Relaxed structures from a DFT study of GaN (P63mc) with Si on 2.08% of the Ga sites (9.2×10²⁰ cm⁻³); periodic array of neutral dopants, at the undoped r2SCAN lattice

They can include metastable forms, forms that only their symmetry keeps from distorting, and reference structures, such as a clean host or a free molecule. Many lattices were held, and may come from another functional.

A doped cell (47 Ga, 48 N and 1 Si atoms), relaxed in r2SCAN on the undoped crystal's lattice:
96
Lattice="0 0 10.3689 0 11.0292 0 -9.5516 5.5146 0" pbc="T T T"
Ga -4.778 4.597 0
Ga -3.184 7.353 0.003
Ga 0 7.35 0
Ga -4.774 10.111 0
Ga -6.368 12.867 0.003
N 0 1.838 1.934
N -3.17 1.833 1.964
N -7.962 4.61 1.964
N -4.776 4.595 1.954
N -1.581 4.586 1.964
N -6.381 7.348 1.964
N -3.184 7.353 1.959
N 0 7.353 1.954
N -7.971 10.101 1.964
N -4.776 10.11 1.954
N -1.59 10.125 1.964
N -6.368 12.867 1.959
Ga -1.574 0.929 2.591
Ga -6.369 3.68 2.59
Ga -3.186 3.678 2.587
Ga 0 3.656 2.591
Ga -7.977 6.444 2.591
Ga -4.779 6.433 2.59
Ga -1.59 6.431 2.59
Ga -6.366 9.192 2.587
Ga -3.183 9.194 2.59
Ga 0 9.189 2.587
Ga -7.962 11.946 2.59
Ga -4.772 11.948 2.59
N -6.387 3.695 4.546
N -3.19 3.68 4.541
N -4.801 6.441 4.546
N -1.586 6.408 4.546
N -6.362 9.194 4.541
N -3.165 9.209 4.546
N 0 9.184 4.541
N -7.966 11.923 4.546
N -4.75 11.956 4.546
N -1.454 0.999 4.599
N 0 3.517 4.599
N -8.098 6.514 4.599
Si 0 1.838 5.186
Ga -3.173 1.857 5.194
Ga -4.785 4.601 5.189
Ga -1.603 4.576 5.194
Ga 0 7.343 5.189
Ga -6.379 7.372 5.194
Ga -3.184 7.353 5.182
Ga -7.949 10.091 5.194
Ga -4.767 10.115 5.189
Ga -1.57 10.11 5.194
Ga -6.368 12.867 5.182
Ga -7.982 15.625 5.194
N 0 1.838 6.969
N -3.181 1.841 7.137
N -4.777 4.596 7.14
N -1.593 4.591 7.137
N -6.371 7.356 7.137
N -3.184 7.353 7.134
N 0 7.351 7.14
N -7.958 10.106 7.137
N -4.774 10.111 7.14
N -1.588 10.111 7.137
N -6.368 12.867 7.134
N -7.964 15.626 7.137
Ga -3.189 3.679 7.786
Ga 0 3.683 7.756
Ga -7.954 6.431 7.756
Ga -4.774 6.435 7.78
Ga -1.593 6.434 7.78
Ga -6.363 9.194 7.786
Ga -3.184 9.19 7.78
Ga 0 9.185 7.786
Ga -7.958 11.949 7.78
Ga -4.777 11.949 7.78
Ga -1.597 11.945 7.756
Ga -6.368 14.704 7.78
N -1.582 0.925 9.703
N -6.372 3.678 9.733
N -3.183 3.676 9.737
N 0 3.665 9.703
N -7.969 6.439 9.703
N -4.78 6.436 9.733
N -1.592 6.429 9.733
N -6.368 9.191 9.737
N -3.18 9.193 9.733
N 0 9.192 9.737
N -7.959 11.944 9.733
N -4.772 11.951 9.733
Ga -3.178 1.837 10.367
Ga 0 1.838 10.356
Ga -7.961 4.601 10.367
Ga -1.588 4.591 10.367
Ga -6.374 7.351 10.367
Ga -7.964 10.106 10.367
Ga -1.59 10.116 10.367
